Relaxed structures: LiPdGa2

In LiPdGa2 at 5 GPa, every Ga atom was replaced by Al, Zn or Cd. Each began in the structure of LiPdGa2, and the atoms and the lattice relaxed at 5 GPa within its symmetry.

LiPdGa2 (Fm-3m), at 5 GPa, relaxed in rev-vdW-DF2 (VASP):
{"group": "Fm-3m", "cell": {"a": 6.046}, "sites": [["Ga", "8c", 0.25, 0.25, 0.25], ["Li", "4b", 0, 0, 0.5], ["Pd", "4a", 0, 0, 0]]}

LiPdGa2 (Fm-3m), at 5 GPa, relaxed in SCAN (VASP):
{"group": "Fm-3m", "cell": {"a": 5.98}, "sites": [["Ga", "8c", 0.25, 0.25, 0.25], ["Li", "4b", 0, 0, 0.5], ["Pd", "4a", 0, 0, 0]]}

LiPdAl2 (Fm-3m), at 5 GPa, relaxed in r2SCAN (our DFT code):
{"group": "Fm-3m", "cell": {"a": 5.983}, "sites": [["Al", "8c", 0.25, 0.25, 0.25], ["Li", "4b", 0, 0, 0.5], ["Pd", "4a", 0, 0, 0]]}

LiPdAl2 (Fm-3m), at 5 GPa, relaxed in PBEsol (GPAW):
{"group": "Fm-3m", "cell": {"a": 5.981}, "sites": [["Al", "8c", 0.25, 0.25, 0.25], ["Li", "4b", 0, 0, 0.5], ["Pd", "4a", 0, 0, 0]]}

LiPdAl2 (Fm-3m), at 5 GPa, relaxed in rev-vdW-DF2 (VASP):
{"group": "Fm-3m", "cell": {"a": 5.998}, "sites": [["Al", "8c", 0.25, 0.25, 0.25], ["Li", "4b", 0, 0, 0.5], ["Pd", "4a", 0, 0, 0]]}

LiPdAl2 (Fm-3m), at 5 GPa, relaxed in SCAN (VASP):
{"group": "Fm-3m", "cell": {"a": 5.954}, "sites": [["Al", "8c", 0.25, 0.25, 0.25], ["Li", "4b", 0, 0, 0.5], ["Pd", "4a", 0, 0, 0]]}

LiPdZn2 (Fm-3m), at 5 GPa, relaxed in r2SCAN (our DFT code):
{"group": "Fm-3m", "cell": {"a": 5.944}, "sites": [["Li", "4b", 0, 0, 0.5], ["Pd", "4a", 0, 0, 0], ["Zn", "8c", 0.25, 0.25, 0.25]]}

LiPdZn2 (Fm-3m), at 5 GPa, relaxed in PBEsol (GPAW):
{"group": "Fm-3m", "cell": {"a": 5.923}, "sites": [["Li", "4b", 0, 0, 0.5], ["Pd", "4a", 0, 0, 0], ["Zn", "8c", 0.25, 0.25, 0.25]]}

LiPdZn2 (Fm-3m), at 5 GPa, relaxed in rev-vdW-DF2 (VASP):
{"group": "Fm-3m", "cell": {"a": 5.974}, "sites": [["Li", "4b", 0, 0, 0.5], ["Pd", "4a", 0, 0, 0], ["Zn", "8c", 0.25, 0.25, 0.25]]}

LiPdZn2 (Fm-3m), at 5 GPa, relaxed in SCAN (VASP):
{"group": "Fm-3m", "cell": {"a": 5.911}, "sites": [["Li", "4b", 0, 0, 0.5], ["Pd", "4a", 0, 0, 0], ["Zn", "8c", 0.25, 0.25, 0.25]]}

LiPdCd2 (Fm-3m), at 5 GPa, relaxed in r2SCAN (our DFT code):
{"group": "Fm-3m", "cell": {"a": 6.37}, "sites": [["Cd", "8c", 0.25, 0.25, 0.25], ["Li", "4b", 0, 0, 0.5], ["Pd", "4a", 0, 0, 0]]}

LiPdCd2 (Fm-3m), at 5 GPa, relaxed in PBEsol (GPAW):
{"group": "Fm-3m", "cell": {"a": 6.32}, "sites": [["Cd", "8c", 0.25, 0.25, 0.25], ["Li", "4b", 0, 0, 0.5], ["Pd", "4a", 0, 0, 0]]}

LiPdCd2 (Fm-3m), at 5 GPa, relaxed in rev-vdW-DF2 (VASP):
{"group": "Fm-3m", "cell": {"a": 6.387}, "sites": [["Cd", "8c", 0.25, 0.25, 0.25], ["Li", "4b", 0, 0, 0.5], ["Pd", "4a", 0, 0, 0]]}

LiPdCd2 (Fm-3m), at 5 GPa, relaxed in SCAN (VASP):
{"group": "Fm-3m", "cell": {"a": 6.351}, "sites": [["Cd", "8c", 0.25, 0.25, 0.25], ["Li", "4b", 0, 0, 0.5], ["Pd", "4a", 0, 0, 0]]}
